Computed properties of C26H16Se2 (P21/c)

C26H16Se2 was derived from C26H16S2 (P21/c) by replacing S by Se.

Method
HSE06+D3: hybrid DFT (VASP), gave the structure
r2SCAN+D3(BJ): meta-GGA DFT (our DFT code), relaxed for itself

Computing times, on virtual CPUs of a shared Intel Xeon server
Method | k-points | One run
HSE06+D3 (VASP) | 3×2×2 | not given
r2SCAN+D3(BJ) (our DFT code) | 4×2×2 | 2.2 min on 4 CPUs
r2SCAN+D3(BJ)+SOC (our DFT code) | 4×2×2 | 1.8 min on 8 CPUs
MS0 (VASP) | 4×2×2 | not given
r2SCAN0 (VASP) | 2×1×1 | not given
One run is the wall time to compute the 88-atom cell from scratch, at fixed geometry with those k-points, plus any analysis of its bands, orbitals and charges, which differs between methods. Semilocal runs correct the energies, forces and stresses of HSE06+D3 (VASP) for a coarse k-mesh, and a single run's time leaves them out.

HSE06+D3 (VASP): In tests on layered crystals, this functional mostly had a layer's own lattice within 1%, but put the layers 2 to 3% too far apart. The HSE06+D3 k-mesh is coarse, which can put its gap about 0.05 eV off.

Properties
Method | Band gap (eV) | Volume per atom (Å³) | Harmonic-mean hole mass (m_e)
HSE06+D3 | 2.88 | 10.67 | n/a
r2SCAN+D3(BJ) | 2.28 | 10.33 | 2.90

In HSE06+D3 the gap is direct. r2SCAN0 typically makes a semiconductor's gap 0.7 eV too wide. The hybrid r2SCAN0 in the program VASP disagrees on the band gap, giving 3.62 eV. The machine-learned potential SevenNet-0+D3(BJ) has no result, as it relaxes the crystal to another structure.

Stability
At 0 K, rVV10 in our DFT code finds no imaginary vibration at the zone centre.

Structure
Monoclinic, P21/c (No. 14), with a = 7.287 Å, b = 9.488 Å, c = 13.618 Å, β = 94.4°
H 4e (0.462, 0.280, 0.2377), 4e (0.468, 0.097, 0.3668), 4e (0.278, 0.424, 0.1164), 4e (0.029, 0.432, 0.2277), 4e (0.032, 0.149, 0.4236), 4e (0.310, 0.290, 0.4107), 4e (0.194, 0.972, 0.1658), 4e (0.539, 0.421, 0.4059)
C 4e (0.717, 0.210, 0.1837), 4e (0.575, 0.206, 0.2460), 4e (0.578, 0.103, 0.3178), 4e (0.279, 0.504, 0.1728), 4e (0.138, 0.509, 0.2350), 4e (0.137, 0.614, 0.3073), 4e (0.002, 0.633, 0.3790), 4e (0.045, 0.741, 0.4472), 4e (0.067, 0.231, 0.4771), 4e (0.224, 0.310, 0.4705), 4e (0.274, 0.082, 0.0386), 4e (0.159, 0.056, 0.1134), 4e (0.439, 0.997, 0.0343)
Se 4e (0.736, 0.335, 0.0773)